Relaxed structures: TaCo2Al

In TaCo2Al, the spins of the Co atoms were started parallel, alternating in sign from one plane of Co to the next, or absent. Indices refer to the conventional cell of the ordered crystal (P4/mmm). On the cubic axes of the simpler crystal in which Al and Ta aren't told apart, (001) is of the type {100}, (100) is of the type {110} and (110) is of the type {100}. The atoms, the lattice and the sizes of the moments relaxed in each state.

TaCo2Al (P4/mmm), spins ferromagnetic, relaxed in PBEsol (VASP):
{"group": "P4/mmm", "cell": {"a": 4.167, "c": 2.941}, "sites": [["Al", "1c", 0.5, 0.5, 0], ["Co", "2e", 0, 0.5, 0.5], ["Ta", "1a", 0, 0, 0]]}

TaCo2Al (P4/mmm), spins ferromagnetic, relaxed in r2SCAN (our DFT code) (doubtful):
{"group": "P4/mmm", "cell": {"a": 4.201, "c": 2.974}, "sites": [["Al", "1c", 0.5, 0.5, 0], ["Co", "2e", 0, 0.5, 0.5], ["Ta", "1a", 0, 0, 0]]}

TaCo2Al (P4/mmm), spins alternating (001) planes, relaxed in PBEsol (VASP):
{"group": "P4/mmm", "cell": {"a": 4.213, "c": 2.858}, "sites": [["Al", "1c", 0.5, 0.5, 0], ["Co", "2e", 0, 0.5, 0.5], ["Ta", "1a", 0, 0, 0]]}

TaCo2Al (P4/mmm), spins alternating (100) planes, relaxed in PBEsol (VASP):
{"group": "P4/mmm", "cell": {"a": 4.207, "c": 2.867}, "sites": [["Al", "1c", 0.5, 0.5, 0], ["Co", "2e", 0, 0.5, 0.5], ["Ta", "1a", 0, 0, 0]]}

TaCo2Al (started in P4/mmm), spins alternating (110) planes, relaxed in PBEsol (VASP):
{"group": "Cmmm", "cell": {"a": 5.948, "b": 5.949, "c": 2.868}, "sites": [["Al", "2b", 0, 0.5, 0], ["Co", "4f", 0.25, 0.25, 0.5], ["Ta", "2a", 0, 0, 0]]}

TaCo2Al (P4/mmm), no spin, relaxed in PBEsol (VASP):
{"group": "P4/mmm", "cell": {"a": 4.207, "c": 2.867}, "sites": [["Al", "1c", 0.5, 0.5, 0], ["Co", "2e", 0, 0.5, 0.5], ["Ta", "1a", 0, 0, 0]]}

TaCo2Al (P4/mmm), no spin, relaxed in r2SCAN (our DFT code):
{"group": "P4/mmm", "cell": {"a": 4.22, "c": 2.875}, "sites": [["Al", "1c", 0.5, 0.5, 0], ["Co", "2e", 0, 0.5, 0.5], ["Ta", "1a", 0, 0, 0]]}
